Crystal record: Hg2ZnCd3Se6 (P1)

Hg2ZnCd3Se6 was derived from HgZn2Se3 (Cc) by replacing 75% of the Zn by Cd in an ordered pattern.

The geometry is from HSE06 (our DFT code, 420 eV cutoff). Single-point runs followed with r2SCAN+SOC (our DFT code). Values from r2SCAN (our DFT code) follow a separate relaxation.

Computing times, on virtual CPUs of a shared AMD EPYC server
Method | k-points | One run
HSE06 (our DFT code) | 2×2×2 | 1.8 min on 1 CPU
r2SCAN (our DFT code) | 4×4×4 | 2.2 min on 2 CPUs
r2SCAN+SOC (our DFT code) | 4×4×4 | 3.1 min on 6 CPUs
One run is the wall time to compute the 12-atom cell from scratch, at fixed geometry with those k-points, plus any analysis of its bands, orbitals and charges, which differs between methods. Semilocal runs correct the energies, forces and stresses of HSE06 (our DFT code) for a coarse k-mesh, and a single run's time leaves them out.

The HSE06 k-mesh is coarse, which can put its gap about 0.05 eV off.

Triclinic, P1 (No. 1), with a = 7.439 Å, b = 7.446 Å, c = 7.448 Å, α = 80.4°, β = 70.5°, γ = 60.0°
Zn (0.415, 0.166, 0.001)
Cd (0.577, 0.842, 0.503), (0.252, 0.492, 0.503), (0.748, 0.501, 0.001)
Se (0.296, 0.167, 0.356), (0.455, 0.851, 0.882), (0.139, 0.480, 0.882), (0.622, 0.505, 0.378), (0.959, 0.829, 0.380), (0.771, 0.168, 0.885)
Hg (0.083, 0.831, 0.001), (0.916, 0.167, 0.504)

Band gap (eV): HSE06 gives 0.99, r2SCAN gives 0.50, r2SCAN+SOC gives 0.40
Formation energy (eV/atom): HSE06 gives −0.629, r2SCAN gives −0.599
Volume per atom (Å³): HSE06 gives 28.08, r2SCAN gives 27.93
Harmonic-mean electron mass (m_e): r2SCAN gives 0.052

In HSE06 the gap is direct. LDA in the program GPAW disagrees on the band gap, giving 0.00 eV. PBEsol in our DFT code disagrees on the band gap, giving 0.02 eV. The hybrid DD-r2SCANH in our DFT code has no result, as it needs a permittivity, and no sound one was reached.

At 0 K, HSE06 finds no imaginary vibration at the zone centre. Its HSE06 energy of mixing from HgZn2Se3 and HgCd2Se3 in the Cc structure is +4 meV/atom.